Relaxed structures: Pb4SeTe3

In Pb4SeTe3, one Pb atom in 16 (site 3 of 4) was replaced by Sn or Sb. All runs used one cell of 32 atoms, in which the atoms and the lattice relaxed.

Pb4SeTe3 (Pm), relaxed in PBEsol (our DFT code):
{"group": "Pm", "cell": {"a": 7.618, "b": 4.409, "c": 7.806, "beta": 90.03}, "sites": [["Pb", "1a", 0.7563, 0, 0.0021], ["Pb", "1a", 0.7627, 0, 0.4904], ["Pb", "1b", 0.2369, 0.5, 0.4816], ["Pb", "1b", 0.2462, 0.5, 0.9982], ["Se", "1a", 0.0821, 0, 0.2637], ["Te", "1a", 0.4168, 0, 0.7605], ["Te", "1b", 0.5833, 0.5, 0.2519], ["Te", "1b", 0.9159, 0.5, 0.7516]]}

Pb4SeTe3 (Pm), relaxed in r2SCAN+SOC (our DFT code):
{"group": "Pm", "cell": {"a": 7.688, "b": 4.44, "c": 8.235, "beta": 90.05}, "sites": [["Pb", "1a", 0.2358, 0, 0.4748], ["Pb", "1a", 0.2482, 0, 0.9838], ["Pb", "1b", 0.7532, 0.5, 0.9827], ["Pb", "1b", 0.763, 0.5, 0.4666], ["Se", "1a", 0.9175, 0, 0.2834], ["Te", "1a", 0.5834, 0, 0.7765], ["Te", "1b", 0.0835, 0.5, 0.7657], ["Te", "1b", 0.4152, 0.5, 0.2666]]}

Pb4SeTe3 (Pm), relaxed in r2SCAN0 (VASP):
{"group": "Pm", "cell": {"a": 7.598, "b": 4.456, "c": 7.977, "beta": 90.01}, "sites": [["Pb", "1a", 0.236, 0, 0.4841], ["Pb", "1a", 0.2464, 0, 0.9945], ["Pb", "1b", 0.7563, 0.5, 0.9921], ["Pb", "1b", 0.7609, 0.5, 0.4774], ["Se", "1a", 0.9163, 0, 0.2857], ["Te", "1a", 0.5852, 0, 0.7785], ["Te", "1b", 0.0858, 0.5, 0.744], ["Te", "1b", 0.413, 0.5, 0.2436]]}

Pb4SeTe3 (Pm), relaxed in LDA (CP2K):
{"group": "Pm", "cell": {"a": 7.483, "b": 4.339, "c": 7.826, "beta": 90.02}, "sites": [["Pb", "1a", 0.7551, 0, 0.9958], ["Pb", "1a", 0.7638, 0, 0.4846], ["Pb", "1b", 0.2361, 0.5, 0.4747], ["Pb", "1b", 0.2461, 0.5, 0.991], ["Se", "1a", 0.0822, 0, 0.2742], ["Te", "1a", 0.4172, 0, 0.7695], ["Te", "1b", 0.5843, 0.5, 0.2553], ["Te", "1b", 0.9152, 0.5, 0.7549]]}

Sn substituting for Pb (site 3 of 4) in Pb4SeTe3 (Pm), 1 in 16, relaxed in r2SCAN (our DFT code):
32
Lattice="-7.7269 0 -8.0748 7.7154 0 -8.0636 -7.7212 -8.9096 -0.0056" pbc="T T T"
Te -3.208 -2.217 -14.044
Se -7.061 -8.815 -13.863
Sn -5.919 -6.682 -12.415
Pb -9.538 -8.884 -12.246
Pb -1.836 -4.448 -12.25
Te -8.365 -6.682 -10.023
Te -0.667 -6.682 -10.028
Te -0.645 -2.219 -10.015
Te -4.503 -4.441 -9.885
Te -4.503 -0.01 -9.935
Te 3.218 -0.013 -9.879
Pb -5.817 -6.682 -8.196
Pb -5.803 -2.224 -8.176
Pb 1.918 -2.231 -8.17
Pb -9.654 -8.897 -8.146
Pb -9.654 -4.467 -8.146
Pb -1.928 -4.45 -8.139
Pb 5.794 -0.005 -8.134
Te -10.986 -6.682 -5.978
Te -3.218 -6.682 -5.979
Te -3.202 -2.238 -5.975
Se 0.666 -4.55 -5.789
Se -7.109 -4.435 -5.816
Se 0.612 -0.019 -5.81
Pb -5.921 -6.682 -4.29
Pb -5.894 -2.209 -4.264
Pb 1.827 -2.246 -4.258
Pb -1.811 -4.48 -4.171
Pb -1.83 -0.007 -4.181
Te -4.498 -4.445 -1.866
Te -0.64 -2.236 -1.946
Pb -5.816 -6.682 -0.148

Sn substituting for Pb (site 3 of 4) in Pb4SeTe3 (Pm), 1 in 16, relaxed in PBEsol (our DFT code):
32
Lattice="-7.6024 0 -7.8225 7.6006 0 -7.8207 -7.6015 -8.7962 -0.0009" pbc="T T T"
Te -3.16 -2.205 -13.68
Se -6.948 -8.718 -13.527
Sn -5.834 -6.597 -11.929
Pb -9.41 -8.787 -11.808
Pb -1.808 -4.394 -11.809
Te -8.208 -6.597 -9.797
Te -0.649 -6.597 -9.767
Te -0.639 -2.186 -9.76
Te -4.436 -8.79 -9.671
Te -4.436 -4.405 -9.671
Te -4.43 -0.003 -9.699
Pb -5.715 -2.205 -7.85
Pb -9.46 -8.77 -7.81
Pb -5.734 -6.597 -7.842
Pb -9.46 -4.424 -7.81
Pb -1.864 -4.393 -7.818
Pb 1.886 -2.193 -7.849
Pb 5.738 -0.005 -7.817
Te -3.175 -6.597 -5.857
Te -3.159 -2.193 -5.859
Te -10.816 -6.597 -5.824
Se 0.655 -4.477 -5.704
Se -6.985 -4.385 -5.744
Se 0.617 -0.013 -5.743
Pb -5.81 -6.597 -4.07
Pb -5.797 -2.179 -4.061
Pb 1.804 -2.219 -4.06
Pb -1.807 -4.407 -3.985
Pb -1.807 -0.005 -3.987
Te -4.429 -4.395 -1.877
Te -0.639 -2.212 -1.938
Pb -5.733 -6.597 -0.038

Sn substituting for Pb (site 3 of 4) in Pb4SeTe3 (Pm), 1 in 16, relaxed in r2SCAN+SOC (our DFT code):
32
Lattice="-7.6759 0 -8.2599 7.662 0 -8.246 -7.669 -8.8586 -0.0069" pbc="T T T"
Te -3.188 -2.2 -14.303
Se -7.005 -8.764 -14.147
Sn -5.862 -6.644 -12.709
Pb -9.482 -8.833 -12.588
Pb -1.838 -4.426 -12.591
Te -8.31 -6.644 -10.196
Te -0.666 -6.644 -10.199
Te -0.647 -2.208 -10.187
Te -4.482 -4.423 -10.08
Te -4.479 -0.009 -10.125
Te 3.187 -0.006 -10.073
Pb -9.584 -8.848 -8.404
Pb -5.789 -6.644 -8.4
Pb -9.584 -4.44 -8.404
Pb -1.909 -4.425 -8.393
Pb -5.779 -2.211 -8.398
Pb 1.89 -2.219 -8.391
Pb 5.76 -0.004 -8.386
Te -10.914 -6.644 -6.059
Te -3.198 -6.644 -6.052
Te -3.181 -2.229 -6.05
Se 0.671 -4.524 -5.887
Se -7.053 -4.411 -5.911
Se 0.616 -0.018 -5.904
Pb -5.869 -6.644 -4.411
Pb -5.843 -2.196 -4.399
Pb 1.826 -2.234 -4.392
Pb -1.806 -4.454 -4.328
Pb -1.831 -0.003 -4.338
Te -4.472 -4.42 -1.873
Te -0.64 -2.221 -1.934
Pb -5.783 -6.644 -0.179

Sn substituting for Pb (site 3 of 4) in Pb4SeTe3 (Pm), 1 in 16, relaxed in HSE06 (VASP):
32
Lattice="-7.7027 0 -8.0266 7.7006 0 -8.0244 -7.7016 -8.883 -0.0011" pbc="T T T"
Te -3.195 -2.211 -13.955
Se -7.035 -8.79 -13.793
Sn -5.892 -6.662 -12.339
Pb -9.501 -8.859 -12.172
Pb -1.818 -4.434 -12.178
Te -8.34 -6.662 -9.954
Te -0.661 -6.662 -9.959
Te -0.644 -2.211 -9.946
Te -4.484 -0.01 -9.886
Te -4.487 -4.434 -9.844
Te 3.215 -0.008 -9.843
Pb -5.794 -6.662 -8.154
Pb -9.63 -8.869 -8.092
Pb -9.63 -4.455 -8.092
Pb -1.926 -4.437 -8.093
Pb -5.779 -2.22 -8.141
Pb 1.922 -2.221 -8.14
Pb 5.776 -0.004 -8.091
Te -10.959 -6.662 -5.92
Te -3.206 -6.662 -5.933
Te -3.194 -2.231 -5.93
Se 0.667 -4.535 -5.767
Se -7.089 -4.422 -5.791
Se 0.613 -0.019 -5.789
Pb -5.899 -6.662 -4.267
Pb -5.875 -2.201 -4.244
Pb 1.827 -2.24 -4.243
Pb -1.817 -0.007 -4.153
Pb -1.798 -4.466 -4.145
Te -4.483 -4.432 -1.861
Te -0.643 -2.23 -1.92
Pb -5.795 -6.662 -0.145

Sn substituting for Pb (site 3 of 4) in Pb4SeTe3 (Pm), 1 in 16, relaxed in r2SCAN0 (VASP):
32
Lattice="-7.558 0 -8.0313 7.5381 0 -8.0118 -7.548 -8.8925 -0.0098" pbc="T T T"
Te -3.117 -2.227 -14.125
Se -6.886 -8.789 -13.699
Sn -5.768 -6.669 -12.26
Pb -9.352 -8.87 -12.162
Pb -1.818 -4.443 -12.164
Te -8.186 -6.669 -10.14
Te -0.684 -6.669 -10.11
Te -0.663 -2.217 -10.113
Te -4.437 -4.427 -9.753
Te -4.431 -0.008 -9.808
Te 3.112 -0.019 -9.743
Pb -9.42 -8.875 -8.08
Pb -5.736 -6.669 -8.092
Pb -9.42 -4.464 -8.08
Pb -1.866 -4.439 -8.075
Pb -5.724 -2.218 -8.076
Pb 1.824 -2.228 -8.066
Pb 5.682 -0.007 -8.065
Te -10.7 -6.669 -6.12
Te -3.127 -6.669 -6.107
Te -3.107 -2.22 -6.103
Se 0.672 -4.55 -5.667
Se -6.922 -4.427 -5.71
Se 0.626 -0.019 -5.701
Pb -5.751 -6.669 -4.201
Pb -5.73 -2.205 -4.171
Pb 1.818 -2.242 -4.161
Pb -1.794 -4.469 -4.131
Pb -1.808 -0.003 -4.143
Te -0.653 -2.229 -2.092
Te -4.421 -4.438 -1.787
Pb -5.731 -6.669 -0.09

Sn substituting for Pb (site 3 of 4) in Pb4SeTe3 (Pm), 1 in 16, relaxed in LDA (CP2K):
32
Lattice="-7.4747 0 -7.8385 7.471 0 -7.8347 -7.4729 -8.6625 -0.0019" pbc="T T T"
Te -3.103 -2.166 -13.676
Se -6.837 -8.602 -13.499
Sn -5.72 -6.497 -11.985
Pb -9.241 -8.654 -11.874
Pb -1.771 -4.326 -11.875
Te -8.086 -6.497 -9.778
Te -0.644 -6.497 -9.761
Te -0.635 -2.156 -9.755
Te -4.355 -0.004 -9.656
Te -4.359 -8.659 -9.632
Te -4.359 -4.335 -9.632
Pb -9.311 -8.643 -7.875
Pb -5.64 -6.497 -7.905
Pb -9.311 -4.351 -7.875
Pb -1.837 -4.327 -7.875
Pb -5.63 -2.167 -7.91
Pb 1.843 -2.164 -7.908
Pb 5.636 -0.005 -7.873
Te -10.616 -6.497 -5.821
Te -3.113 -6.497 -5.838
Te -3.101 -2.165 -5.839
Se 0.637 -4.392 -5.66
Se -6.865 -4.321 -5.685
Se 0.607 -0.011 -5.683
Pb -5.715 -6.497 -4.124
Pb -5.703 -2.153 -4.116
Pb 1.77 -2.179 -4.114
Pb -1.766 -4.34 -4.036
Pb -1.769 -0.005 -4.038
Te -0.633 -2.175 -1.918
Te -4.353 -4.328 -1.819
Pb -5.641 -6.497 -0.092

Sb substituting for Pb (site 3 of 4) in Pb4SeTe3 (Pm), 1 in 16, relaxed in r2SCAN (our DFT code):
32
Lattice="-7.7234 0 -8.0427 7.6934 0 -8.0131 -7.7084 -8.9381 -0.0148" pbc="T T T"
Te -3.203 -2.224 -14.015
Se -6.988 -8.749 -13.727
Sb -5.906 -6.704 -12.311
Pb -9.563 -8.906 -12.183
Pb -1.859 -4.445 -12.183
Te -8.34 -6.704 -10.054
Te -0.681 -6.704 -10.009
Te -0.658 -2.21 -9.979
Te -4.512 -0.02 -9.905
Te -4.534 -4.462 -9.849
Te 3.175 -0.007 -9.834
Pb -9.646 -8.93 -8.127
Pb -5.839 -6.704 -8.125
Pb -9.646 -4.477 -8.127
Pb -1.938 -4.47 -8.121
Pb -5.816 -2.229 -8.113
Pb 1.892 -2.24 -8.098
Pb 5.77 0.001 -8.107
Te -3.22 -6.704 -5.989
Te -3.188 -2.245 -5.988
Te -11.041 -6.704 -5.921
Se -7.106 -4.444 -5.811
Se 0.602 -0.025 -5.797
Se 0.735 -4.659 -5.685
Pb -5.923 -6.704 -4.29
Pb -5.851 -2.242 -4.213
Pb 1.858 -2.227 -4.198
Pb -1.844 -0.024 -4.155
Pb -1.84 -4.501 -4.14
Te -0.643 -2.259 -1.951
Te -4.497 -4.449 -1.878
Pb -5.826 -6.704 -0.179

Sb substituting for Pb (site 3 of 4) in Pb4SeTe3 (Pm), 1 in 16, relaxed in PBEsol (our DFT code):
32
Lattice="-7.6082 0 -7.8252 7.5832 0 -7.8008 -7.5957 -8.7807 -0.0122" pbc="T T T"
Te -3.17 -2.218 -13.71
Se -6.906 -8.624 -13.464
Sb -5.804 -6.585 -11.837
Pb -1.839 -4.378 -11.798
Pb -1.85 -0.001 -11.81
Te -8.178 -6.585 -9.881
Te -0.658 -6.585 -9.767
Te -0.653 -2.168 -9.76
Te -4.483 -8.754 -9.704
Te -4.483 -4.417 -9.704
Te -4.442 -0.005 -9.707
Pb 1.831 -6.585 -7.85
Pb -9.455 -8.747 -7.824
Pb -5.783 -6.585 -7.764
Pb -9.455 -4.424 -7.824
Pb -1.864 -4.385 -7.832
Pb -5.754 -2.19 -7.82
Pb 1.842 -2.201 -7.808
Pb 5.732 -0.005 -7.82
Te -3.187 -6.585 -5.893
Te -3.158 -2.172 -5.897
Te -10.865 -6.585 -5.796
Se -6.991 -4.376 -5.78
Se 0.605 -0.014 -5.768
Se 0.702 -4.547 -5.638
Pb -5.796 -6.585 -4.049
Pb -1.837 -4.389 -3.997
Pb -5.764 -2.172 -4.029
Pb 1.832 -2.219 -4.017
Pb -1.827 -0.012 -3.985
Te -4.429 -4.386 -1.894
Te -0.641 -2.222 -1.947

Sb substituting for Pb (site 3 of 4) in Pb4SeTe3 (Pm), 1 in 16, relaxed in r2SCAN+SOC (our DFT code):
32
Lattice="-7.6742 0 -8.1981 7.6616 0 -8.1845 -7.6679 -8.9196 -0.0068" pbc="T T T"
Te -3.166 -2.197 -14.222
Se -6.937 -8.723 -13.986
Sb -5.848 -6.69 -12.658
Pb -9.509 -8.872 -12.453
Pb -1.834 -4.416 -12.469
Te -8.313 -6.69 -10.159
Te -0.677 -6.69 -10.159
Te -0.65 -2.217 -10.117
Te -4.488 -0.031 -10.095
Te -4.498 -4.455 -9.998
Te 3.17 -0.005 -9.992
Pb -9.582 -4.45 -8.351
Pb -1.916 -8.908 -8.328
Pb -5.809 -6.69 -8.318
Pb -1.916 -4.471 -8.328
Pb -5.77 -2.232 -8.318
Pb 1.898 -2.228 -8.311
Pb -1.914 -0.01 -8.344
Te -10.976 -6.69 -5.966
Te -3.201 -6.69 -6.026
Te -3.16 -2.263 -6.03
Se -7.066 -4.429 -5.884
Se 0.602 -0.031 -5.877
Se 0.737 -4.656 -5.787
Pb -5.889 -6.69 -4.406
Pb -1.835 -4.507 -4.255
Pb -5.796 -2.259 -4.334
Pb 1.872 -2.201 -4.327
Pb -1.828 -0.044 -4.277
Te -4.482 -4.428 -1.904
Te -0.644 -2.243 -1.925
Pb -5.782 -6.69 -0.241

Sb substituting for Pb (site 3 of 4) in Pb4SeTe3 (Pm), 1 in 16, relaxed in HSE06 (VASP):
32
Lattice="-7.6857 0 -8.0186 7.6656 0 -7.9984 -7.6757 -8.9028 -0.0101" pbc="T T T"
Te -3.186 -2.205 -13.975
Se -6.935 -8.703 -13.684
Sb -5.863 -6.677 -12.316
Pb -1.843 -4.418 -12.156
Pb -9.507 -8.864 -12.147
Te -8.315 -6.677 -10.008
Te -0.679 -6.677 -9.987
Te -0.658 -2.205 -9.952
Te -4.484 -0.024 -9.888
Te -4.521 -4.442 -9.821
Te 3.155 -0.01 -9.811
Pb -1.943 -8.891 -8.114
Pb -5.817 -6.677 -8.106
Pb -1.943 -4.463 -8.114
Pb -9.592 -4.449 -8.108
Pb -5.784 -2.223 -8.085
Pb 1.891 -2.229 -8.075
Pb -1.916 -0.002 -8.098
Te -3.2 -6.677 -5.969
Te -3.176 -2.246 -5.967
Te -11.002 -6.677 -5.895
Se -7.077 -4.416 -5.792
Se 0.599 -0.036 -5.782
Se 0.75 -4.651 -5.665
Pb -5.887 -6.677 -4.277
Pb -5.81 -2.256 -4.17
Pb 1.866 -2.195 -4.16
Pb -1.821 -4.49 -4.129
Pb -1.833 -0.033 -4.147
Te -4.474 -4.427 -1.879
Te -0.647 -2.246 -1.943
Pb -5.787 -6.677 -0.186

Sb substituting for Pb (site 3 of 4) in Pb4SeTe3 (Pm), 1 in 16, relaxed in LDA (CP2K):
32
Lattice="-7.388 0 -7.8291 7.3591 0 -7.8001 -7.3736 -8.7463 -0.0145" pbc="T T T"
Te -3.049 -2.201 -13.696
Se -6.683 -8.656 -13.427
Pb -1.77 -0.003 -11.853
Sb -5.595 -6.56 -11.838
Pb -1.781 -4.364 -11.836
Te -8 -6.56 -9.852
Te -0.676 -6.56 -9.765
Te -0.676 -2.166 -9.759
Te -4.385 -8.735 -9.649
Te -4.385 -4.384 -9.649
Te -4.341 0 -9.622
Pb -9.189 -8.73 -7.874
Pb -9.189 -4.39 -7.874
Pb -1.821 -4.368 -7.875
Pb -5.612 -2.158 -7.85
Pb 5.552 -0.005 -7.86
Pb -5.613 -6.56 -7.835
Pb 1.762 -2.215 -7.836
Te -3.054 -6.56 -5.882
Te -3.034 -2.172 -5.882
Te -10.504 -6.56 -5.81
Se -6.756 -8.744 -5.695
Se -6.756 -4.376 -5.695
Se 0.705 -4.463 -5.598
Pb -5.63 -6.56 -4.106
Pb -5.598 -2.185 -4.083
Pb 1.776 -2.188 -4.068
Pb -1.756 -4.37 -4.038
Pb -1.767 -0.009 -4.022
Te -0.661 -2.207 -1.945
Te -4.326 -4.373 -1.808
Pb -5.596 -6.56 -0.085
